Relaxed structures: Co4GeSi3

In Co4GeSi3, every Co atom was replaced by Ni or Ru. Each began in the structure of Co4GeSi3, and the atoms and the lattice relaxed within its symmetry.

Co4GeSi3 (R3), relaxed in PBEsol (VASP):
{"group": "R3", "cell": {"a": 6.256, "c": 7.713}, "sites": [["Co", "3a", 0, 0, 0.352], ["Co", "9b", 0.0941, 0.6887, 0.55], ["Ge", "3a", 0, 0, 0.6564], ["Si", "9b", 0.0437, 0.2688, 0.1139]]}

Ru4GeSi3 (R3), relaxed in PBEsol (VASP):
{"group": "R3", "cell": {"a": 6.658, "c": 8.254}, "sites": [["Ge", "3a", 0, 0, 0.6603], ["Ru", "3a", 0, 0, 0.3667], ["Ru", "9b", 0.0853, 0.672, 0.5451], ["Si", "9b", 0.0502, 0.2724, 0.1125]]}

Ru4GeSi3 (R3), held on the lattice of Co4GeSi3, relaxed in PBEsol (VASP):
{"group": "R3", "cell": {"a": 6.256, "c": 7.713}, "sites": [["Ge", "3a", 0, 0, 0.6558], ["Ru", "3a", 0, 0, 0.355], ["Ru", "9b", 0.0938, 0.6876, 0.5488], ["Si", "9b", 0.0433, 0.2696, 0.1143]]}
